Relaxed structures: Ta2NbW2C5

A uniaxial stress strained Ta2NbW2C5 along [001]. Positive strain is tensile. Indices refer to the conventional cell of the ordered crystal (C2/m). The atoms and the rest of the lattice relaxed, so that the only stress is the imposed one.

Ta2NbW2C5 (C2/m), unstable to distortion according to a learned potential, relaxed in PBEsol (GPAW):
{"group": "C2/m", "cell": {"a": 10.328, "b": 3.109, "c": 7.622, "beta": 119.36}, "sites": [["C", "2d", 0, 0.5, 0.5], ["C", "4i", 0.1017, 0, 0.899], ["C", "4i", 0.2022, 0.5, 0.3001], ["Nb", "2b", 0, 0.5, 0], ["Ta", "4i", 0.0993, 0, 0.401], ["W", "4i", 0.2049, 0.5, 0.8075]]}

Ta2NbW2C5 (C2/m), -1.5% uniaxial strain along [001], relaxed in r2SCAN (VASP):
{"group": "C2/m", "cell": {"a": 10.412, "b": 3.139, "c": 7.55, "beta": 118.73}, "sites": [["C", "2d", 0, 0.5, 0.5], ["C", "4i", 0.0993, 0, 0.8959], ["C", "4i", 0.2031, 0.5, 0.3009], ["Nb", "2b", 0, 0.5, 0], ["Ta", "4i", 0.0993, 0, 0.4023], ["W", "4i", 0.2077, 0.5, 0.8149]]}

Ta2NbW2C5 (C2/m), -1.5% uniaxial strain along [001], relaxed in PBEsol (GPAW):
{"group": "C2/m", "cell": {"a": 10.33, "b": 3.122, "c": 7.507, "beta": 118.85}, "sites": [["C", "2d", 0, 0.5, 0.5], ["C", "4i", 0.1011, 0, 0.8983], ["C", "4i", 0.2021, 0.5, 0.2996], ["Nb", "2b", 0, 0.5, 0], ["Ta", "4i", 0.1003, 0, 0.4017], ["W", "4i", 0.2053, 0.5, 0.8083]]}

Ta2NbW2C5 (C2/m), -0.75% uniaxial strain along [001], relaxed in r2SCAN (VASP):
{"group": "C2/m", "cell": {"a": 10.408, "b": 3.133, "c": 7.608, "beta": 118.97}, "sites": [["C", "2d", 0, 0.5, 0.5], ["C", "4i", 0.0995, 0, 0.8961], ["C", "4i", 0.2032, 0.5, 0.3011], ["Nb", "2b", 0, 0.5, 0], ["Ta", "4i", 0.0989, 0, 0.4019], ["W", "4i", 0.2077, 0.5, 0.8147]]}

Ta2NbW2C5 (C2/m), -0.75% uniaxial strain along [001], relaxed in PBEsol (GPAW):
{"group": "C2/m", "cell": {"a": 10.329, "b": 3.115, "c": 7.565, "beta": 119.1}, "sites": [["C", "2d", 0, 0.5, 0.5], ["C", "4i", 0.1014, 0, 0.8986], ["C", "4i", 0.2021, 0.5, 0.2998], ["Nb", "2b", 0, 0.5, 0], ["Ta", "4i", 0.0998, 0, 0.4013], ["W", "4i", 0.2052, 0.5, 0.8078]]}

Ta2NbW2C5 (C2/m), +0.75% uniaxial strain along [001], relaxed in r2SCAN (VASP):
{"group": "C2/m", "cell": {"a": 10.404, "b": 3.121, "c": 7.723, "beta": 119.45}, "sites": [["C", "2d", 0, 0.5, 0.5], ["C", "4i", 0.1001, 0, 0.8966], ["C", "4i", 0.2033, 0.5, 0.3015], ["Nb", "2b", 0, 0.5, 0], ["Ta", "4i", 0.0981, 0, 0.4012], ["W", "4i", 0.2078, 0.5, 0.8141]]}

Ta2NbW2C5 (C2/m), +0.75% uniaxial strain along [001], relaxed in PBEsol (GPAW):
{"group": "C2/m", "cell": {"a": 10.327, "b": 3.102, "c": 7.679, "beta": 119.61}, "sites": [["C", "2d", 0, 0.5, 0.5], ["C", "4i", 0.102, 0, 0.8992], ["C", "4i", 0.2021, 0.5, 0.3003], ["Nb", "2b", 0, 0.5, 0], ["Ta", "4i", 0.0989, 0, 0.4007], ["W", "4i", 0.2049, 0.5, 0.807]]}

Ta2NbW2C5 (C2/m), +1.5% uniaxial strain along [001], relaxed in r2SCAN (VASP):
{"group": "C2/m", "cell": {"a": 10.403, "b": 3.115, "c": 7.78, "beta": 119.68}, "sites": [["C", "2d", 0, 0.5, 0.5], ["C", "4i", 0.1004, 0, 0.8969], ["C", "4i", 0.2032, 0.5, 0.3017], ["Nb", "2b", 0, 0.5, 0], ["Ta", "4i", 0.0977, 0, 0.4009], ["W", "4i", 0.2079, 0.5, 0.8136]]}

Ta2NbW2C5 (C2/m), +1.5% uniaxial strain along [001], relaxed in PBEsol (GPAW):
{"group": "C2/m", "cell": {"a": 10.327, "b": 3.096, "c": 7.736, "beta": 119.86}, "sites": [["C", "2d", 0, 0.5, 0.5], ["C", "4i", 0.1023, 0, 0.8995], ["C", "4i", 0.2021, 0.5, 0.3006], ["Nb", "2b", 0, 0.5, 0], ["Ta", "4i", 0.0985, 0, 0.4004], ["W", "4i", 0.205, 0.5, 0.8066]]}

Ta2NbW2C5 (C2/m), +1.5% uniaxial strain along [001], other dimensions held, relaxed in r2SCAN (VASP):
{"group": "C2/m", "cell": {"a": 10.444, "b": 3.127, "c": 7.78, "beta": 119.58}, "sites": [["C", "2d", 0, 0.5, 0.5], ["C", "4i", 0.1, 0, 0.8964], ["C", "4i", 0.2035, 0.5, 0.3017], ["Nb", "2b", 0, 0.5, 0], ["Ta", "4i", 0.0976, 0, 0.401], ["W", "4i", 0.2084, 0.5, 0.8153]]}

Ta2NbW2C5 (C2/m), +1.5% uniaxial strain along [001], other dimensions held, relaxed in PBEsol (GPAW):
{"group": "C2/m", "cell": {"a": 10.365, "b": 3.108, "c": 7.736, "beta": 119.73}, "sites": [["C", "2d", 0, 0.5, 0.5], ["C", "4i", 0.1022, 0, 0.8993], ["C", "4i", 0.2023, 0.5, 0.3004], ["Nb", "2b", 0, 0.5, 0], ["Ta", "4i", 0.0985, 0, 0.4004], ["W", "4i", 0.2056, 0.5, 0.8077]]}
